Relaxed structures: Ni3In2

Shear strain was applied to Ni3In2 between [11-20] and [1-100]. The strain is the decrease of the right angle between them, in hundredths of a radian. Only the atoms relaxed in the strained cells.

Ni3In2 (R-3m), +1.2% shear strain between [11-20] and [1-100], relaxed in PBE (VASP):
{"group": "P-1", "cell": {"a": 5.262, "b": 5.29, "c": 7.135, "alpha": 68.4, "beta": 68.44, "gamma": 60.52}, "sites": [["In", "2i", 0.105, 0.1034, 0.6849], ["In", "2i", 0.3322, 0.3306, 0.0035], ["Ni", "2i", 0.1195, 0.6076, 0.662], ["Ni", "2i", 0.3901, 0.3917, 0.338], ["Ni", "2i", 0.3914, 0.8809, 0.338]]}

Ni3In2 (R-3m), +2.4% shear strain between [11-20] and [1-100], relaxed in PBE (VASP):
{"group": "P-1", "cell": {"a": 5.235, "b": 5.29, "c": 7.128, "alpha": 68.54, "beta": 68.62, "gamma": 61.03}, "sites": [["In", "2i", 0.1048, 0.1018, 0.6849], ["In", "2i", 0.3321, 0.3291, 0.0035], ["Ni", "2i", 0.1194, 0.606, 0.6619], ["Ni", "2i", 0.3896, 0.3927, 0.3381], ["Ni", "2i", 0.3922, 0.8812, 0.338]]}

Ni3In2 (R-3m), +3.6% shear strain between [11-20] and [1-100], relaxed in PBE (VASP):
{"group": "P-1", "cell": {"a": 5.207, "b": 5.29, "c": 7.121, "alpha": 68.67, "beta": 68.8, "gamma": 61.56}, "sites": [["In", "2i", 0.1047, 0.1002, 0.6849], ["In", "2i", 0.332, 0.3275, 0.0036], ["Ni", "2i", 0.1193, 0.6044, 0.6619], ["Ni", "2i", 0.3892, 0.3936, 0.3382], ["Ni", "2i", 0.393, 0.8815, 0.3379]]}
